Relaxed structures: BaZrP2

In BaZrP2, every Zr atom was replaced by Ti, Hf or Ta. Each began in the structure of BaZrP2, and the atoms and the lattice relaxed within its symmetry.

BaZrP2 (R-3m), relaxed in OFR2 (VASP):
{"group": "R-3m", "cell": {"a": 3.954, "c": 21.529}, "sites": [["Ba", "3a", 0, 0, 0], ["P", "6c", 0, 0, 0.2329], ["Zr", "3b", 0, 0, 0.5]]}

BaZrP2 (R-3m), relaxed in HSE06 (our DFT code):
{"group": "R-3m", "cell": {"a": 3.978, "c": 21.64}, "sites": [["Ba", "3a", 0, 0, 0], ["P", "6c", 0, 0, 0.2325], ["Zr", "3b", 0, 0, 0.5]]}

BaZrP2 (R-3m), relaxed in vdW-DF-C09 (SIESTA):
{"group": "R-3m", "cell": {"a": 3.939, "c": 21.56}, "sites": [["Ba", "3a", 0, 0, 0], ["P", "6c", 0, 0, 0.2329], ["Zr", "3b", 0, 0, 0.5]]}

BaTiP2 (R-3m), relaxed in LDA (GPAW):
{"group": "R-3m", "cell": {"a": 3.762, "c": 20.887}, "sites": [["Ba", "3a", 0, 0, 0], ["P", "6c", 0, 0, 0.2278], ["Ti", "3b", 0, 0, 0.5]]}

BaTiP2 (R-3m), relaxed in vdW-DF-C09 (SIESTA):
{"group": "R-3m", "cell": {"a": 3.815, "c": 21.063}, "sites": [["Ba", "3a", 0, 0, 0], ["P", "6c", 0, 0, 0.2284], ["Ti", "3b", 0, 0, 0.5]]}

BaHfP2 (R-3m), relaxed in LDA (GPAW):
{"group": "R-3m", "cell": {"a": 3.876, "c": 21.33}, "sites": [["Ba", "3a", 0, 0, 0], ["Hf", "3b", 0, 0, 0.5], ["P", "6c", 0, 0, 0.2319]]}

BaHfP2 (R-3m), relaxed in vdW-DF-C09 (SIESTA):
{"group": "R-3m", "cell": {"a": 3.919, "c": 21.488}, "sites": [["Ba", "3a", 0, 0, 0], ["Hf", "3b", 0, 0, 0.5], ["P", "6c", 0, 0, 0.2321]]}

BaTaP2 (R-3m), relaxed in LDA (GPAW):
{"group": "R-3m", "cell": {"a": 3.717, "c": 21.356}, "sites": [["Ba", "3a", 0, 0, 0], ["P", "6c", 0, 0, 0.2306], ["Ta", "3b", 0, 0, 0.5]]}

BaTaP2 (R-3m), relaxed in vdW-DF-C09 (SIESTA):
{"group": "R-3m", "cell": {"a": 3.757, "c": 21.479}, "sites": [["Ba", "3a", 0, 0, 0], ["P", "6c", 0, 0, 0.2308], ["Ta", "3b", 0, 0, 0.5]]}

BaTiP2 (R-3m), held on the lattice of BaZrP2, relaxed in r2SCAN (our DFT code):
{"group": "R-3m", "cell": {"a": 3.993, "c": 21.735}, "sites": [["Ba", "3a", 0, 0, 0], ["P", "6c", 0, 0, 0.227], ["Ti", "3b", 0, 0, 0.5]]}

BaTiP2 (R-3m), held on the lattice of BaZrP2, relaxed in PBEsol (our DFT code):
{"group": "R-3m", "cell": {"a": 3.918, "c": 21.525}, "sites": [["Ba", "3a", 0, 0, 0], ["P", "6c", 0, 0, 0.2271], ["Ti", "3b", 0, 0, 0.5]]}

BaTiP2 (R-3m), held on the lattice of BaZrP2, relaxed in LDA (GPAW):
{"group": "R-3m", "cell": {"a": 3.894, "c": 21.405}, "sites": [["Ba", "3a", 0, 0, 0], ["P", "6c", 0, 0, 0.2267], ["Ti", "3b", 0, 0, 0.5]]}

BaTiP2 (R-3m), held on the lattice of BaZrP2, relaxed in r2SCAN+SOC (our DFT code):
{"group": "R-3m", "cell": {"a": 3.993, "c": 21.732}, "sites": [["Ba", "3a", 0, 0, 0], ["P", "6c", 0, 0, 0.2271], ["Ti", "3b", 0, 0, 0.5]]}

BaTiP2 (R-3m), held on the lattice of BaZrP2, relaxed in OFR2 (VASP):
{"group": "R-3m", "cell": {"a": 3.954, "c": 21.531}, "sites": [["Ba", "3a", 0, 0, 0], ["P", "6c", 0, 0, 0.2275], ["Ti", "3b", 0, 0, 0.5]]}

BaTiP2 (R-3m), held on the lattice of BaZrP2, relaxed in HSE06 (our DFT code):
{"group": "R-3m", "cell": {"a": 3.978, "c": 21.642}, "sites": [["Ba", "3a", 0, 0, 0], ["P", "6c", 0, 0, 0.2269], ["Ti", "3b", 0, 0, 0.5]]}

BaTiP2 (R-3m), held on the lattice of BaZrP2, relaxed in vdW-DF-C09 (SIESTA):
{"group": "R-3m", "cell": {"a": 3.939, "c": 21.561}, "sites": [["Ba", "3a", 0, 0, 0], ["P", "6c", 0, 0, 0.2275], ["Ti", "3b", 0, 0, 0.5]]}
